Orthorhombic Co6Al5Ge from first principles

The starting structure is a calculated one from the Alexandria database (agm006131405).

Method
We optimised the atoms and lattice with plane-wave PBEsol, keeping the symmetry. We then ran the hybrid HSE06 on the result. For comparison we relaxed it with the machine-learned potential PET-OMat-S and r2SCAN.

Computing times, on virtual CPUs of a shared AMD EPYC server
Method | k-points | One run
PBEsol | 8×8×6 | 89 s on 2 CPUs
r2SCAN | 8×8×6 | 73 s on 2 CPUs
HSE06 | 8×8×6 | 2.3 min on 16 CPUs
PET-OMat-S | n/a | under 1 s on 1 CPU
PBEsol+DMFT (w2dynamics) | 10×6×10 | not given
One run is the wall time to compute the 12-atom cell from scratch, at fixed geometry with those k-points, plus any analysis of its bands, orbitals and charges, which differs between methods. DMFT's k-points and times are for primitive cells, which can have fewer atoms, and one run covers its bands and all the iterations of its loop.

HSE06 tends to make a metal's bands too wide and its moments too large, so a GGA is often nearer to measurement. The density of states is a broadened average over interpolated bands, and can be 20% or more from the value at the Fermi level itself. The spins were started parallel, and another order may lie lower.

Structure
{"space_group": "Cmmm (No. 65)", "abc_angstrom": [4.003, 12.01, 5.642], "angles": [90, 90, 90], "sites": [["Al", "2b", 0, 0.5, 0], ["Al", "4i", 0, 0.167, 0], ["Al", "4j", 0, 0.1699, 0.5], ["Co", "4k", 0, 0, 0.2553], ["Co", "8n", 0, 0.3356, 0.2515], ["Ge", "2c", 0, 0.5, 0.5]]}

Stability
At 0 K, PBEsol finds no imaginary vibration at the zone centre.

Properties
Formation energy (eV/atom): PBEsol gives −0.552, PET-OMat-S gives −0.526
Spin moment per atom (μB): PBEsol gives 0.11, HSE06 gives 0.30, r2SCAN gives 0.20
Volume per atom (Å³): PBEsol gives 11.30, PET-OMat-S gives 11.66
Bulk modulus (GPa): PBEsol gives 194, PET-OMat-S gives 173
Density of states within 0.4 eV of E_F (states/eV per atom): PBEsol gives 0.55, HSE06 gives 0.29, r2SCAN gives 0.40
Shear modulus (GPa): PBEsol gives 83, PET-OMat-S gives 75

It has no band gap in PBEsol, and the states at the Fermi level are mainly Co d. It has none in HSE06 either. Dynamical mean-field theory (PBEsol+DMFT in w2dynamics; U = 7.3 eV and J = 0.88 eV on Co d) describes the paramagnet at 600 K. Such results depend on U and J. The paramagnet is a Fermi liquid. It has a mass enhancement of 1.5 and no large unscreened d moment.